Computed properties of MnFe2Co2 (P-1)

MnFe2Co2 was modelled from MnFe4 (C2/m; itself made from Fe by substitution) by replacing 50% of the Fe by Co in an ordered pattern.

Structure relaxed by PBEsol in the program VASP. Also run on that structure: r2SCAN (VASP). Relaxed separately: the machine-learned potential MACE-MPA-0.

Computing times, on virtual CPUs of a shared Intel Xeon server
Method | k-points | One run
PBEsol (VASP) | 7×8×5 | not given
r2SCAN (VASP) | 7×8×5 | not given
MACE-MPA-0 | n/a | under 1 s on 1 CPU
PBEsol+DMFT (w2dynamics) | 8×8×6 | 20 min on 16 CPUs
One run is the wall time to compute the 10-atom cell from scratch, at fixed geometry with those k-points, plus any analysis of its bands, orbitals and charges, which differs between methods. DMFT's k-points and times are for primitive cells, which can have fewer atoms, and one run covers its bands and all the iterations of its loop.

The formation energy's elemental references include antiferromagnetic fcc Mn. The spins were started parallel, and another order may lie lower.

The crystal is triclinic (P-1). Its primitive cell in JSON:
{"lattice_angstrom": [[3.9632, -0.3305, -2.3845], [3.9735, 0.3449, 2.3996], [-1.9946, -5.7707, -0.0118]], "species": ["Mn", "Mn", "Fe", "Fe", "Fe", "Fe", "Co", "Co", "Co", "Co"], "fractional": [[0.2485, 0.2482, 0.0008], [0.7515, 0.7518, 0.9992], [0.954, 0.7484, 0.4011], [0.3485, 0.7525, 0.2012], [0.6515, 0.2475, 0.7988], [0.046, 0.2516, 0.5989], [0.4484, 0.2475, 0.4013], [0.8475, 0.2536, 0.1999], [0.1525, 0.7464, 0.8001], [0.5516, 0.7525, 0.5987]]}

At 0 K, MACE-MPA-0 finds no imaginary vibration in a supercell of 80 atoms. In PBEsol it is unstable against its elements.

Method | Formation energy (eV/atom) | Spin moment per atom (μB) | Volume per atom (Å³) | Bulk modulus (GPa)
PBEsol | 0.065 | 2.08 | 10.95 | n/a
MACE-MPA-0 | 0.040 | n/a | 11.52 | 152
r2SCAN | n/a | 2.43 | n/a | n/a

It has no band gap in PBEsol, and the states at the Fermi level are mainly Mn d, Fe d and Co d. The force field MEAM disagrees on the bulk modulus, giving 191 GPa. Dynamical mean-field theory (PBEsol+DMFT in w2dynamics; U = 7.3 eV and J = 0.88 eV on Co d; U = 6.6 eV and J = 0.82 eV on Fe d; U = 6 eV and J = 0.76 eV on Mn d) describes the paramagnet at 600 K. Such results depend on U and J. The paramagnet is a bad metal, in which d electrons of Mn and Fe scatter too strongly to form quasiparticles, so it has no mass enhancement. It has unscreened d moments of up to 2.4 μB.